Relaxed structures: Ba3Sr4O7

In Ba3Sr4O7, one Sr atom in 8 (site 2 of 2) was replaced by Ca or Pb. All runs used one cell of 28 atoms, in which the atoms and the lattice relaxed.

Ba3Sr4O7 (Immm), relaxed in HSE06:
{"group": "Immm", "cell": {"a": 3.758, "b": 5.328, "c": 26.42}, "sites": [["Ba", "2a", 0, 0, 0], ["Ba", "4i", 0, 0, 0.1449], ["O", "2d", 0, 0.5, 0], ["O", "4j", 0, 0.5, 0.1405], ["O", "4j", 0, 0.5, 0.2783], ["O", "4j", 0, 0.5, 0.4266], ["Sr", "4i", 0, 0, 0.2849], ["Sr", "4i", 0, 0, 0.4282]]}

Ba3Sr4O7 (Immm), relaxed in r2SCAN+SOC:
{"group": "Immm", "cell": {"a": 3.763, "b": 5.336, "c": 26.465}, "sites": [["Ba", "2a", 0, 0, 0], ["Ba", "4i", 0, 0, 0.1451], ["O", "2d", 0, 0.5, 0], ["O", "4j", 0, 0.5, 0.1403], ["O", "4j", 0, 0.5, 0.2779], ["O", "4j", 0, 0.5, 0.4265], ["Sr", "4i", 0, 0, 0.2852], ["Sr", "4i", 0, 0, 0.4282]]}

Ba3Sr4O7 (Immm), relaxed in CAM-B3LYP:
{"group": "Immm", "cell": {"a": 3.772, "b": 5.35, "c": 26.515}, "sites": [["Ba", "2a", 0, 0, 0], ["Ba", "4i", 0, 0, 0.145], ["O", "2d", 0, 0.5, 0], ["O", "4j", 0, 0.5, 0.1407], ["O", "4j", 0, 0.5, 0.2783], ["O", "4j", 0, 0.5, 0.4266], ["Sr", "4i", 0, 0, 0.2849], ["Sr", "4i", 0, 0, 0.4281]]}

Ca substituting for Sr (site 2 of 2) in Ba3Sr4O7 (Immm), 1 in 8, relaxed in HSE06:
28
Lattice="3.7421 5.3054 0 -3.742 5.3053 0 -1.8711 -2.6527 13.1647" pbc="T T T"
Sr -1.871 2.653 1.843
Sr 1.871 2.653 1.894
O -1.871 5.323 1.933
O 1.871 5.288 1.933
O 0.003 2.653 3.679
O -0.003 7.958 3.679
Ba 0 0 3.806
Ba 0 5.305 3.817
Sr -1.871 2.653 5.662
Sr 1.871 2.653 5.669
O -1.871 5.305 5.861
O 1.871 5.306 5.861
O 0 2.637 7.328
O -3.742 2.669 7.328
Sr 0 0 7.501
Sr 0 5.305 7.541
Ba -1.871 2.653 9.371
Ba 1.871 2.653 9.373
O -1.913 0 9.535
O -1.829 5.306 9.535
O -3.742 2.552 11.231
O 0 2.753 11.231
Sr 0 0 11.285
Ca 0 5.305 11.25
O -1.898 0 13.105
Ba -1.871 2.653 13.141
Ba 1.871 2.653 13.139
O -1.844 5.306 13.105

Ca substituting for Sr (site 2 of 2) in Ba3Sr4O7 (Immm), 1 in 8, relaxed in PBEsol:
28
Lattice="3.716 5.2673 0 -3.7159 5.2672 0 -1.858 -2.6336 13.0787" pbc="T T T"
Sr -1.858 2.634 1.829
Sr 1.858 2.634 1.876
O 1.858 5.249 1.925
O -1.858 5.286 1.925
O 0.002 2.634 3.644
O -0.002 7.9 3.644
Ba 0 0 3.787
Ba 0 5.267 3.797
Sr -1.858 2.634 5.618
Sr 1.858 2.634 5.625
O -1.858 5.267 5.831
O 1.858 5.268 5.831
O -3.716 2.65 7.273
O 0 2.617 7.273
Sr 0 0 7.461
Sr 0 5.267 7.499
Ba -1.858 2.634 9.305
Ba 1.858 2.634 9.306
O -1.902 0 9.484
O -1.814 5.267 9.484
Sr 0 0 11.213
O -3.716 2.531 11.154
O 0 2.736 11.154
Ca 0 5.267 11.178
O -1.885 0 13.019
O -1.831 5.267 13.019
Ba -1.858 2.634 13.055
Ba 1.858 2.634 13.053

Ca substituting for Sr (site 2 of 2) in Ba3Sr4O7 (Immm), 1 in 8, relaxed in r2SCAN:
28
Lattice="3.747 5.3137 0 -3.7469 5.3136 0 -1.8735 -2.6569 13.1858" pbc="T T T"
Sr -1.873 2.657 1.843
Sr 1.874 2.657 1.892
O -1.873 5.332 1.939
O 1.873 5.295 1.939
O 0.002 2.657 3.679
O -0.002 7.97 3.679
Ba 0 0 3.821
Ba 0 5.314 3.83
Sr -1.873 2.657 5.664
Sr 1.874 2.657 5.671
O -1.873 5.313 5.881
O 1.874 5.314 5.881
O 0 2.641 7.331
O -3.747 2.673 7.331
Sr 0 0 7.523
Sr 0 5.314 7.561
Ba -1.873 2.657 9.379
Ba 1.873 2.657 9.381
O -1.916 0 9.557
O -1.831 5.314 9.557
O -3.747 2.548 11.246
O 0 2.766 11.246
Sr 0 0 11.305
Ca 0 5.314 11.27
O -1.901 0 13.124
O -1.846 5.314 13.124
Ba -1.873 2.657 13.162
Ba 1.873 2.657 13.16

Ca substituting for Sr (site 2 of 2) in Ba3Sr4O7 (Immm), 1 in 8, relaxed in r2SCAN+SOC:
28
Lattice="3.7467 5.3133 0 -3.7466 5.3132 0 -1.8733 -2.6566 13.185" pbc="T T T"
Sr -1.873 2.657 1.843
Sr 1.873 2.657 1.893
O -1.873 5.332 1.939
O 1.873 5.294 1.939
O 0.003 2.657 3.678
O -0.002 7.97 3.678
Ba 0 0 3.821
Ba 0 5.313 3.83
Sr -1.873 2.657 5.664
Sr 1.873 2.657 5.671
O -1.873 5.313 5.88
O 1.873 5.314 5.88
O 0 2.641 7.33
O -3.746 2.673 7.33
Sr 0 0 7.523
Sr 0 5.313 7.56
Ba -1.873 2.657 9.379
Ba 1.873 2.657 9.381
O -1.915 0 9.556
O -1.832 5.313 9.556
O -3.747 2.548 11.245
O 0 2.765 11.245
Sr 0 0 11.303
Ca 0 5.313 11.271
O -1.902 0 13.122
O -1.845 5.313 13.122
Ba -1.873 2.657 13.161
Ba 1.873 2.657 13.159

Ca substituting for Sr (site 2 of 2) in Ba3Sr4O7 (Immm), 1 in 8, relaxed in CAM-B3LYP:
28
Lattice="3.7561 5.3277 0 -3.756 5.3276 0 -1.878 -2.6638 13.2102" pbc="T T T"
Sr -1.878 2.664 1.849
Sr 1.878 2.664 1.901
O -1.878 5.346 1.937
O 1.878 5.31 1.937
O 0.003 2.664 3.698
O -0.003 7.991 3.698
Ba 0 0 3.822
Ba 0 5.328 3.832
Sr -1.878 2.664 5.683
Sr 1.878 2.664 5.691
O -1.878 5.327 5.878
O 1.878 5.328 5.878
O 0 2.648 7.356
O -3.756 2.68 7.356
Sr 0 0 7.528
Sr 0 5.328 7.567
Ba -1.878 2.664 9.403
Ba 1.878 2.664 9.405
O -1.917 0 9.559
O -1.839 5.328 9.559
Sr 0 0 11.323
O -3.756 2.559 11.271
O 0 2.768 11.271
Ca 0 5.328 11.29
O -1.905 0 13.149
O -1.851 5.328 13.149
Ba -1.878 2.664 13.187
Ba 1.878 2.664 13.185

Pb substituting for Sr (site 2 of 2) in Ba3Sr4O7 (Immm), 1 in 8, relaxed in HSE06:
28
Lattice="3.7704 5.3191 0 -3.7707 5.3192 0 -1.8852 -2.6595 13.2851" pbc="T T T"
O 0.164 2.659 0.171
O -0.164 7.98 0.171
Sr -1.885 2.66 1.854
Sr 1.885 2.66 1.945
O -1.883 5.259 1.937
O 1.882 5.38 1.937
Ba 0 0 3.8
O -0.007 2.662 3.825
Ba 0 5.319 3.805
O 0.007 7.976 3.825
Sr -1.885 2.66 5.679
Sr 1.885 2.66 5.702
O -1.9 5.325 5.895
O 1.899 5.313 5.895
O 0 2.637 7.415
O -3.771 2.682 7.415
Sr 0 0 7.492
Sr 0 5.319 7.513
Ba -1.885 2.66 9.414
Ba 1.885 2.66 9.419
O -2.035 0 9.561
O -1.736 5.319 9.561
Pb 0 5.319 11.157
O 0 2.543 11.278
O -3.771 2.776 11.278
Sr 0 0 11.524
Ba -1.885 2.66 13.262
Ba 1.885 2.66 13.262

Pb substituting for Sr (site 2 of 2) in Ba3Sr4O7 (Immm), 1 in 8, relaxed in PBEsol:
28
Lattice="3.7377 5.2878 0 -3.7378 5.2879 0 -1.8688 -2.6439 13.1593" pbc="T T T"
O 0.13 2.643 0.135
O -0.13 7.933 0.135
Sr -1.869 2.644 1.847
Sr 1.869 2.644 1.916
O -1.866 5.242 1.92
O 1.866 5.334 1.92
Ba 0 0 3.781
O -0.008 2.646 3.76
Ba 0 5.288 3.784
O 0.008 7.93 3.76
Sr -1.869 2.644 5.629
Sr 1.869 2.644 5.646
O -1.88 5.294 5.844
O 1.88 5.282 5.844
O 0 2.636 7.339
O -3.737 2.652 7.339
Sr 0 0 7.459
Sr 0 5.288 7.468
Ba -1.869 2.644 9.327
Ba 1.869 2.644 9.331
O -1.945 0 9.461
O -1.793 5.288 9.461
Pb 0 5.288 11.121
O 0.001 2.539 11.185
O -3.738 2.749 11.185
Sr 0 0 11.361
Ba -1.869 2.644 13.135
Ba 1.869 2.644 13.136

Pb substituting for Sr (site 2 of 2) in Ba3Sr4O7 (Immm), 1 in 8, relaxed in r2SCAN:
28
Lattice="3.771 5.3326 0 -3.7712 5.3328 0 -1.8855 -2.6663 13.2874" pbc="T T T"
O 0.149 2.666 0.156
O -0.149 8 0.156
Sr -1.886 2.666 1.858
Sr 1.885 2.666 1.942
O -1.883 5.28 1.938
O 1.883 5.386 1.938
Ba 0 0 3.814
O -0.008 2.669 3.812
Ba 0 5.333 3.816
O 0.008 7.997 3.812
Sr -1.886 2.666 5.68
Sr 1.885 2.666 5.7
O -1.899 5.339 5.906
O 1.899 5.327 5.906
O -3.771 2.68 7.408
O 0 2.652 7.408
Sr 0 0 7.521
Sr 0 5.333 7.528
Ba -1.886 2.666 9.412
Ba 1.885 2.666 9.417
O -1.998 0 9.561
O -1.773 5.333 9.561
Pb 0 5.333 11.189
O 0 2.55 11.283
O -3.772 2.783 11.283
Sr 0 0 11.497
Ba -1.886 2.666 13.261
Ba 1.885 2.666 13.263

Pb substituting for Sr (site 2 of 2) in Ba3Sr4O7 (Immm), 1 in 8, relaxed in r2SCAN+SOC:
28
Lattice="3.7719 5.3316 0 -3.7722 5.3318 0 -1.8859 -2.6658 13.2975" pbc="T T T"
O 0.162 2.665 0.175
O -0.162 7.998 0.175
Sr -1.886 2.666 1.852
O -1.883 5.273 1.938
O 1.883 5.39 1.938
Sr 1.886 2.666 1.952
Ba 0 0 3.811
O -0.008 2.669 3.826
Ba 0 5.332 3.813
O 0.007 7.995 3.826
Sr -1.886 2.666 5.681
Sr 1.886 2.666 5.704
O -1.902 5.338 5.909
O 1.902 5.325 5.909
O 0 2.649 7.417
O -3.772 2.683 7.417
Sr 0 0 7.518
Sr 0 5.332 7.525
Ba -1.886 2.666 9.418
Ba 1.886 2.666 9.424
O -2.019 0 9.564
O -1.753 5.332 9.564
Pb 0 5.332 11.17
O 0.001 2.532 11.286
O -3.773 2.8 11.286
Sr 0 0 11.528
Ba -1.886 2.666 13.269
Ba 1.886 2.666 13.271

Pb substituting for Sr (site 2 of 2) in Ba3Sr4O7 (Immm), 1 in 8, relaxed in CAM-B3LYP:
28
Lattice="3.786 5.3416 0 -3.7862 5.3417 0 -1.893 -2.6708 13.3427" pbc="T T T"
O 0.168 2.67 0.175
O -0.169 8.013 0.175
Sr -1.893 2.671 1.864
O -1.891 5.278 1.946
O 1.891 5.405 1.946
Sr 1.893 2.671 1.956
Ba 0 0 3.82
O -0.005 2.674 3.848
Ba 0 5.342 3.824
O 0.005 8.01 3.848
Sr -1.893 2.671 5.705
Sr 1.893 2.671 5.726
O -1.907 5.347 5.919
O 1.907 5.336 5.919
O 0 2.643 7.447
O -3.786 2.699 7.447
Sr 0 0 7.521
Sr 0 5.342 7.54
Ba -1.893 2.671 9.453
Ba 1.893 2.671 9.458
O -2.064 0 9.595
O -1.722 5.342 9.595
Pb 0 5.342 11.185
O 0 2.549 11.324
O -3.787 2.793 11.324
Sr 0 0 11.588
Ba -1.893 2.671 13.324
Ba 1.893 2.671 13.324
